Relaxed structures: V4AlS8

In V4AlS8, one S atom in 16 (4-fold site) was replaced by Se or Br. All runs used one cell of 26 atoms, in which the atoms and the lattice relaxed.

V4AlS8 (F-43m), relaxed in r2SCAN (our DFT code):
{"group": "F-43m", "cell": {"a": 9.634}, "sites": [["Al", "4a", 0, 0, 0], ["S", "16e", 0.1285, 0.1285, 0.3715], ["S", "16e", 0.1352, 0.1352, 0.8648], ["V", "16e", 0.1039, 0.1039, 0.6039]]}

V4AlS8 (F-43m), relaxed in r2SCAN+D3(BJ) (our DFT code):
{"group": "F-43m", "cell": {"a": 9.567}, "sites": [["Al", "4a", 0, 0, 0], ["S", "16e", 0.1294, 0.1294, 0.3706], ["S", "16e", 0.1353, 0.1353, 0.8647], ["V", "16e", 0.104, 0.104, 0.604]]}

Se substituting for S (4-fold site) in V4AlS8 (F-43m), 1 in 16, spin-polarized, relaxed in r2SCAN (our DFT code):
26
Lattice="4.8689 0 -4.8689 4.8746 -0.0047 4.8746 0.0047 -9.7458 0.0047" pbc="T T T"
V 3.884 -5.895 -3.832
S 3.566 -8.439 -3.555
S 3.631 -3.63 -3.612
S 1.314 -8.439 -1.303
S 3.549 -6.187 -1.32
S 6.186 -3.547 -1.321
S 6.125 -8.513 -1.231
S 1.257 -3.63 -1.238
S 3.623 -1.253 -1.246
V 3.838 -8.721 -1.031
V 1.037 -5.895 -0.985
V 5.903 -1.045 -1.037
Al 4.806 -4.808 -0.063
Al 0.001 0 0.001
V 5.903 -8.762 1.034
V 1.041 -3.833 1.041
V 3.832 -1.045 1.035
S 6.115 -1.28 1.246
S 3.638 -8.513 1.256
Se 6.174 -6.178 1.305
S 1.281 -6.118 1.281
S 3.548 -3.547 1.317
S 1.309 -1.307 1.309
S 3.647 -6.129 3.647
S 3.566 -1.316 3.566
V 3.848 -3.838 3.848

Se substituting for S (4-fold site) in V4AlS8 (F-43m), 1 in 16, spin-polarized, relaxed in PBEsol (our DFT code):
26
Lattice="4.7649 0 -4.7649 4.7922 -0.0282 4.7922 0.0282 -9.5578 0.0282" pbc="T T T"
V 3.855 -5.766 -3.754
S 3.472 -6.088 -1.293
S 6.088 -3.466 -1.294
S 6.024 -8.342 -1.197
S 3.535 -1.24 -1.23
V 3.779 -8.557 -0.986
V 5.767 -1.01 -0.951
V 1.011 -5.766 -0.91
Al 4.734 -4.733 -0.03
Al 0.019 -0.019 0.019
V 5.793 -8.653 1.028
V 1.01 -3.811 1.01
V 3.814 -1.01 1.003
S 3.568 -8.342 1.259
S 8.28 -8.286 1.341
Se 6.095 -6.102 1.33
S 1.309 -6.035 1.309
S 8.338 -3.565 1.266
S 3.47 -3.466 1.323
S 1.322 -1.318 1.322
S 6.038 -1.313 1.274
S 6.106 -8.286 3.515
S 3.487 -1.314 3.487
S 3.58 -6.022 3.58
S 6.03 -3.565 3.573
V 3.79 -3.777 3.79

Se substituting for S (4-fold site) in V4AlS8 (F-43m), 1 in 16, spin-polarized, relaxed in r2SCAN+D3(BJ) (our DFT code):
26
Lattice="4.8357 0 -4.8357 4.8389 -0.0024 4.8389 0.0024 -9.6755 0.0024" pbc="T T T"
V 3.854 -5.853 -3.806
S 3.595 -3.593 -3.577
S 3.537 -8.377 -3.531
S 1.305 -8.377 -1.298
S 3.521 -6.146 -1.315
S 6.147 -3.519 -1.315
S 6.089 -8.44 -1.236
S 1.259 -3.593 -1.241
S 3.587 -1.255 -1.249
V 3.81 -8.66 -1.026
V 1.03 -5.853 -0.982
V 5.861 -1.037 -1.029
Al 4.767 -4.768 -0.068
Al 0 0.001 0
V 5.86 -8.698 1.025
V 1.032 -3.802 1.032
V 3.806 -1.037 1.025
S 6.082 -1.28 1.247
S 3.6 -8.44 1.253
S 1.279 -6.082 1.279
Se 6.126 -6.132 1.29
S 3.521 -3.519 1.311
S 1.301 -1.297 1.301
S 3.537 -1.306 3.537
S 3.61 -6.094 3.61
V 3.823 -3.81 3.823

Br substituting for S (4-fold site) in V4AlS8 (F-43m), 1 in 16, spin-polarized, relaxed in r2SCAN (VASP) (doubtful):
26
Lattice="4.898 0 -4.898 4.9575 0.0179 4.9575 -0.018 -9.8025 -0.018" pbc="T T T"
V 4.019 -5.928 -3.921
S 3.599 -8.442 -3.624
S 3.659 -3.712 -3.637
S 3.534 -6.206 -1.364
S 1.274 -8.442 -1.299
S 6.242 -3.57 -1.309
S 1.261 -3.712 -1.239
S 3.67 -1.242 -1.228
V 3.77 -8.756 -1.128
S 6.111 -8.585 -1.136
V 5.992 -1.071 -1.072
V 0.977 -5.928 -0.879
Al 4.738 -4.766 -0.16
V 1.072 -3.814 1.072
V 3.826 -1.071 1.094
V 6.098 -8.884 1.199
S 3.762 -8.585 1.213
S 1.338 -6.112 1.338
Br 6.177 -6.107 1.279
S 3.589 -3.57 1.344
S 1.309 -1.291 1.309
S 6.157 -1.326 1.259
S 3.628 -1.304 3.628
S 3.712 -6.125 3.712
V 3.906 -3.818 3.906
Al 4.921 -9.779 4.921

Br substituting for S (4-fold site) in V4AlS8 (F-43m), 1 in 16, spin-polarized, relaxed in PBEsol (our DFT code):
26
Lattice="4.7763 0 -4.7763 4.8028 -0.0069 4.8028 0.0069 -9.5804 0.0069" pbc="T T T"
V 3.902 -5.796 -3.808
S 3.582 -3.557 -3.534
S 3.444 -6.11 -1.333
S 6.119 -3.457 -1.289
S 6.018 -8.361 -1.227
S 1.242 -3.557 -1.195
S 3.562 -1.236 -1.214
V 3.775 -8.574 -1.001
V 0.969 -5.796 -0.875
V 5.802 -0.997 -0.948
Al 4.614 -4.635 -0.163
Al 0.012 -0.009 0.012
V 5.774 -8.715 0.998
V 1.038 -3.788 1.038
V 3.829 -0.997 1.026
S 3.549 -8.361 1.242
Br 6.018 -6.036 1.242
S 8.266 -8.282 1.324
S 1.323 -6.032 1.323
S 3.487 -3.457 1.343
S 1.328 -1.297 1.328
S 6.059 -1.329 1.282
S 6.1 -8.282 3.489
S 3.505 -1.319 3.505
S 3.564 -6.045 3.564
V 3.813 -3.807 3.813

Br substituting for S (4-fold site) in V4AlS8 (F-43m), 1 in 16, spin-polarized, relaxed in r2SCAN+D3(BJ) (our DFT code):
26
Lattice="4.862 0 -4.862 4.9208 0.0197 4.9208 -0.0198 -9.7329 -0.0198" pbc="T T T"
V 3.981 -5.884 -3.891
S 3.57 -8.379 -3.597
S 3.621 -3.671 -3.6
S 3.505 -6.166 -1.357
S 1.265 -8.379 -1.292
S 6.203 -3.544 -1.301
S 1.262 -3.671 -1.241
S 3.633 -1.243 -1.229
V 3.742 -8.693 -1.12
S 6.075 -8.514 -1.142
V 5.946 -1.062 -1.063
V 0.971 -5.884 -0.881
Al 4.702 -4.731 -0.16
V 1.06 -3.793 1.06
V 3.799 -1.062 1.084
V 6.048 -8.815 1.186
S 3.72 -8.514 1.213
S 1.333 -6.078 1.333
Br 6.135 -6.064 1.273
S 3.561 -3.544 1.341
S 1.301 -1.286 1.301
S 6.122 -1.322 1.26
S 3.599 -1.298 3.599
S 3.672 -6.086 3.672
V 3.882 -3.795 3.882
Al 4.882 -9.71 4.882
